Relaxed structures: Au5Zn4Ge

Hydrostatic pressure was applied to Au5Zn4Ge. The atoms and the lattice relaxed at each pressure.

Au5Zn4Ge (P4/mmm), relaxed in r2SCAN (VASP):
{"group": "P4/mmm", "cell": {"a": 3.166, "c": 16.148}, "sites": [["Au", "1a", 0, 0, 0], ["Au", "2g", 0, 0, 0.1943], ["Au", "2g", 0, 0, 0.3865], ["Ge", "1d", 0.5, 0.5, 0.5], ["Zn", "2h", 0.5, 0.5, 0.0971], ["Zn", "2h", 0.5, 0.5, 0.2898]]}

Au5Zn4Ge (P4/mmm), relaxed in HISS (our DFT code):
{"group": "P4/mmm", "cell": {"a": 3.176, "c": 16.076}, "sites": [["Au", "1a", 0, 0, 0], ["Au", "2g", 0, 0, 0.195], ["Au", "2g", 0, 0, 0.3883], ["Ge", "1d", 0.5, 0.5, 0.5], ["Zn", "2h", 0.5, 0.5, 0.0969], ["Zn", "2h", 0.5, 0.5, 0.2914]]}

Au5Zn4Ge (P4/mmm), relaxed in HSE06 (our DFT code):
{"group": "P4/mmm", "cell": {"a": 3.192, "c": 16.064}, "sites": [["Au", "1a", 0, 0, 0], ["Au", "2g", 0, 0, 0.1949], ["Au", "2g", 0, 0, 0.3886], ["Ge", "1d", 0.5, 0.5, 0.5], ["Zn", "2h", 0.5, 0.5, 0.0969], ["Zn", "2h", 0.5, 0.5, 0.2916]]}

Au5Zn4Ge (P4/mmm), at 4 GPa, relaxed in PBEsol (our DFT code):
{"group": "P4/mmm", "cell": {"a": 3.119, "c": 15.797}, "sites": [["Au", "1a", 0, 0, 0], ["Au", "2g", 0, 0, 0.195], ["Au", "2g", 0, 0, 0.3884], ["Ge", "1d", 0.5, 0.5, 0.5], ["Zn", "2h", 0.5, 0.5, 0.0975], ["Zn", "2h", 0.5, 0.5, 0.291]]}

Au5Zn4Ge (P4/mmm), at 4 GPa, relaxed in r2SCAN (VASP):
{"group": "P4/mmm", "cell": {"a": 3.139, "c": 15.957}, "sites": [["Au", "1a", 0, 0, 0], ["Au", "2g", 0, 0, 0.1947], ["Au", "2g", 0, 0, 0.3878], ["Ge", "1d", 0.5, 0.5, 0.5], ["Zn", "2h", 0.5, 0.5, 0.0971], ["Zn", "2h", 0.5, 0.5, 0.2908]]}

Au5Zn4Ge (P4/mmm), at 4 GPa, relaxed in HISS (our DFT code):
{"group": "P4/mmm", "cell": {"a": 3.144, "c": 15.915}, "sites": [["Au", "1a", 0, 0, 0], ["Au", "2g", 0, 0, 0.1954], ["Au", "2g", 0, 0, 0.3892], ["Ge", "1d", 0.5, 0.5, 0.5], ["Zn", "2h", 0.5, 0.5, 0.0971], ["Zn", "2h", 0.5, 0.5, 0.2919]]}

Au5Zn4Ge (P4/mmm), at 4 GPa, relaxed in HSE06 (our DFT code):
{"group": "P4/mmm", "cell": {"a": 3.157, "c": 15.914}, "sites": [["Au", "1a", 0, 0, 0], ["Au", "2g", 0, 0, 0.1953], ["Au", "2g", 0, 0, 0.3893], ["Ge", "1d", 0.5, 0.5, 0.5], ["Zn", "2h", 0.5, 0.5, 0.0971], ["Zn", "2h", 0.5, 0.5, 0.2921]]}

Au5Zn4Ge (P4/mmm), at 8 GPa, relaxed in PBEsol (our DFT code):
{"group": "P4/mmm", "cell": {"a": 3.094, "c": 15.672}, "sites": [["Au", "1a", 0, 0, 0], ["Au", "2g", 0, 0, 0.1952], ["Au", "2g", 0, 0, 0.389], ["Ge", "1d", 0.5, 0.5, 0.5], ["Zn", "2h", 0.5, 0.5, 0.0976], ["Zn", "2h", 0.5, 0.5, 0.2914]]}

Au5Zn4Ge (P4/mmm), at 8 GPa, relaxed in r2SCAN (VASP):
{"group": "P4/mmm", "cell": {"a": 3.105, "c": 15.877}, "sites": [["Au", "1a", 0, 0, 0], ["Au", "2g", 0, 0, 0.195], ["Au", "2g", 0, 0, 0.3883], ["Ge", "1d", 0.5, 0.5, 0.5], ["Zn", "2h", 0.5, 0.5, 0.0974], ["Zn", "2h", 0.5, 0.5, 0.291]]}

Au5Zn4Ge (P4/mmm), at 8 GPa, relaxed in HISS (our DFT code):
{"group": "P4/mmm", "cell": {"a": 3.117, "c": 15.774}, "sites": [["Au", "1a", 0, 0, 0], ["Au", "2g", 0, 0, 0.1957], ["Au", "2g", 0, 0, 0.3897], ["Ge", "1d", 0.5, 0.5, 0.5], ["Zn", "2h", 0.5, 0.5, 0.0973], ["Zn", "2h", 0.5, 0.5, 0.2923]]}

Au5Zn4Ge (P4/mmm), at 8 GPa, relaxed in HSE06 (our DFT code):
{"group": "P4/mmm", "cell": {"a": 3.128, "c": 15.783}, "sites": [["Au", "1a", 0, 0, 0], ["Au", "2g", 0, 0, 0.1957], ["Au", "2g", 0, 0, 0.3898], ["Ge", "1d", 0.5, 0.5, 0.5], ["Zn", "2h", 0.5, 0.5, 0.0973], ["Zn", "2h", 0.5, 0.5, 0.2924]]}

Au5Zn4Ge (P4/mmm), at 16 GPa, relaxed in PBEsol (our DFT code):
{"group": "P4/mmm", "cell": {"a": 3.048, "c": 15.49}, "sites": [["Au", "1a", 0, 0, 0], ["Au", "2g", 0, 0, 0.1955], ["Au", "2g", 0, 0, 0.3899], ["Ge", "1d", 0.5, 0.5, 0.5], ["Zn", "2h", 0.5, 0.5, 0.0977], ["Zn", "2h", 0.5, 0.5, 0.292]]}

Au5Zn4Ge (P4/mmm), at 16 GPa, relaxed in r2SCAN (VASP):
{"group": "P4/mmm", "cell": {"a": 3.059, "c": 15.671}, "sites": [["Au", "1a", 0, 0, 0], ["Au", "2g", 0, 0, 0.1954], ["Au", "2g", 0, 0, 0.3894], ["Ge", "1d", 0.5, 0.5, 0.5], ["Zn", "2h", 0.5, 0.5, 0.0976], ["Zn", "2h", 0.5, 0.5, 0.2918]]}

Au5Zn4Ge (P4/mmm), at 16 GPa, relaxed in HISS (our DFT code):
{"group": "P4/mmm", "cell": {"a": 3.072, "c": 15.536}, "sites": [["Au", "1a", 0, 0, 0], ["Au", "2g", 0, 0, 0.1962], ["Au", "2g", 0, 0, 0.3905], ["Ge", "1d", 0.5, 0.5, 0.5], ["Zn", "2h", 0.5, 0.5, 0.0976], ["Zn", "2h", 0.5, 0.5, 0.2929]]}

Au5Zn4Ge (P4/mmm), at 16 GPa, relaxed in HSE06 (our DFT code):
{"group": "P4/mmm", "cell": {"a": 3.081, "c": 15.544}, "sites": [["Au", "1a", 0, 0, 0], ["Au", "2g", 0, 0, 0.1961], ["Au", "2g", 0, 0, 0.3906], ["Ge", "1d", 0.5, 0.5, 0.5], ["Zn", "2h", 0.5, 0.5, 0.0976], ["Zn", "2h", 0.5, 0.5, 0.293]]}
